Relaxed structures: InN

Films of InN with (10-10) faces were cut to different thicknesses. Each has the bulk's composition, and bare surfaces. The in-plane lattice was held at the bulk's, and all atoms relaxed.

The (10-10) surface of InN (P63mc), 6.2 Å film, relaxed in PBE (GPAW):
8
Lattice="5.7769 0 0 0 3.5729 0 0 0 17.1257" pbc="T T F"
N 4.959 1.786 6.477
In 2.93 1.786 6.848
In 5.668 0 7.333
N 2.04 0 7.556
N 4.928 0 9.57
In 2.78 0 9.793
In 0.042 1.786 10.278
N 2.071 1.786 10.649

The (10-10) surface of InN (P63mc), 9.3 Å film, relaxed in PBE (GPAW):
12
Lattice="5.7769 0 0 0 3.5729 0 0 0 20.2199" pbc="T T F"
N 4.99 1.786 6.486
In 2.956 1.786 6.793
In 5.657 0 7.415
N 2.05 0 7.534
N 4.962 0 9.573
In 2.781 0 9.673
In 5.669 1.786 10.547
N 2.074 1.786 10.647
N 4.939 1.786 12.686
In 2.768 1.786 12.805
In 0.067 0 13.427
N 2.102 0 13.734

The (10-10) surface of InN (P63mc), 12.4 Å film, relaxed in PBE (GPAW):
16
Lattice="5.7769 0 0 0 3.5729 0 0 0 23.3142" pbc="T T F"
N 5.002 1.786 6.486
In 2.966 1.786 6.781
In 5.66 0 7.429
N 2.058 0 7.529
N 4.976 0 9.578
In 2.798 0 9.651
N 2.074 1.786 10.635
In 5.66 1.786 10.592
In 2.772 1.786 12.722
N 4.963 1.786 12.679
N 2.088 0 13.736
In 5.687 0 13.663
N 4.946 0 15.785
In 2.772 0 15.885
In 0.078 1.786 16.533
N 2.113 1.786 16.828
